Computed properties of Mg2HfZn6 (P6/mmm)

Mg2HfZn6 was built from Mg2TiZn6 (P6/mmm) by replacing Ti by Hf.

r2SCAN: meta-GGA DFT, gave the structure
HSE06: hybrid DFT, relaxed for itself
PBEsol: plane-wave DFT, relaxed for itself

Computing times, on virtual CPUs of a shared AMD EPYC server
Method | k-points | One run
r2SCAN | 5×5×12 | 45 s on 1 CPU
PBEsol | 5×5×12 | 21 s on 1 CPU
r2SCAN+D3(BJ)-ATM | 5×5×12 | 26 s on 1 CPU
HISS | 5×5×11 | 37 s on 8 CPUs
HSE06 | 5×5×11 | 37 s on 8 CPUs
One run is the wall time to compute the 9-atom cell from scratch, at fixed geometry with those k-points, plus any analysis of its bands, orbitals and charges, which differs between methods.

The resistivity is only the part that phonons cause in a perfect, ordered crystal, by the Boltzmann equation with harmonic phonons and no thermal expansion. In tests, half of 74 compounds measured 1.1 to 2 times r2SCAN's value, or 1.2 to 2.1 times PBEsol's, in part from their defects. A quarter measured more, carbides often several times as much, and a few about a third less than was computed. Spin-orbit coupling is left out, and can matter with Hf: in tests with Ta, W, Re, Ir and Pt, leaving it out put the resistivity 4 to 36% low. The mean over directions is the inverse of the mean conductivity, and is near a polycrystal's value. HSE06 tends to make a metal's bands too wide and its moments too large, so a GGA is often nearer to measurement.

{"space_group": "P6/mmm (No. 191)", "abc_angstrom": [7.601, 7.601, 2.951], "angles": [90, 90, 120], "sites": [["Mg", "2c", 0.3333, 0.6667, 0], ["Hf", "1a", 0, 0, 0], ["Zn", "6k", 0, 0.3336, 0.5]]}

Method | Formation energy (eV/atom) | Volume per atom (Å³) | Resistivity from phonons at 300 K (mean over directions), in μΩ cm | Bulk modulus (GPa)
r2SCAN | −0.138 | 16.41 | 27.6 | n/a
HSE06 | −0.113 | 17.06 | n/a | n/a
PBEsol | −0.134 | 16.16 | 22.2 | 83

It has no band gap in r2SCAN, and the states at the Fermi level are mainly Hf d and Zn p. It has none in HISS or HSE06 either.

At 0 K, r2SCAN finds no imaginary vibration in a supercell of 180 atoms.